HfWSi (P3m1)

This crystal was built from HfWC (P3m1; itself made from Ta2C by substitution) by replacing C by Si.

Structure relaxed by PBEsol in a DFT program. Relaxed separately: r2SCAN.

Computing times, on virtual CPUs of a shared Intel Xeon (Granite Rapids) server
Method | k-points | One run
PBEsol | 12×12×7 | 40 s on 1 CPU
r2SCAN | 12×12×7 | 56 s on 1 CPU
One run is the wall time to compute the 3-atom cell from scratch, at fixed geometry with those k-points, plus any analysis of its bands, orbitals and charges, which differs between methods.

The plasma energy is the unscreened one, from the bands' slopes on the Fermi surface, which was sampled on a fine grid of its own, and not on the k-mesh. It is not the plasmon's energy, which is shifted by transitions between bands. Among metals that have been measured, Drude fits to optical data mostly come within 10% of such values for simple and noble metals. They are up to about 40% lower for transition metals and their compounds, and lower still for strongly correlated ones. The mean over directions is a root mean square. Spin-orbit coupling can matter with Hf and W: in tests on metals with 5d elements, it lowered the plasma energy by 5% typically and 17% at most. The product ρλ of resistivity and mean free path follows from the Fermi surface alone, which was sampled on a fine grid of its own, and not on the k-mesh. It assumes one mean free path λ for all electrons, and gives neither ρ nor λ by itself. The smaller it is, the less resistivity a thin film's or wire's surfaces add. As a guide to real films it is rough: among metals that have been measured, fits to resistivity against thickness match it for some, and are larger for most, at times tenfold. The mean over directions is a harmonic one, and can be far from the value in any one direction: here the values in the basal plane and along c differ by a factor of up to 2.2. Spin-orbit coupling can matter with Hf and W: in tests on W and Pt, it raised ρλ by 10 to 25%.

Property | Method and value
Formation energy (eV/atom) | PBEsol gives 0.019, r2SCAN gives 0.065
Volume per atom (Å³) | PBEsol gives 17.39, r2SCAN gives 17.77
Drude plasma energy (mean over directions), in eV | PBEsol gives 3.51, r2SCAN gives 3.13
Resistivity times mean free path, ρλ (mean over directions), in 10⁻¹⁶ Ω m² | PBEsol gives 18.5, r2SCAN gives 22.2

It has no band gap in PBEsol, and the states at the Fermi level are mainly W d and Hf d. The machine-learned potential SevenNet-0 has no result, as it relaxes the crystal to another structure.

The crystal is trigonal (P3m1). Its primitive cell in JSON:
{"lattice_angstrom": [[3.268, 0.0, 0.0], [-1.634, 2.8302, 0.0], [0.0, 0.0, 5.6395]], "species": ["Si", "Hf", "W"], "fractional": [[0.0, 0.0, 0.9811], [0.3333, 0.6667, 0.3215], [0.6667, 0.3333, 0.6974]]}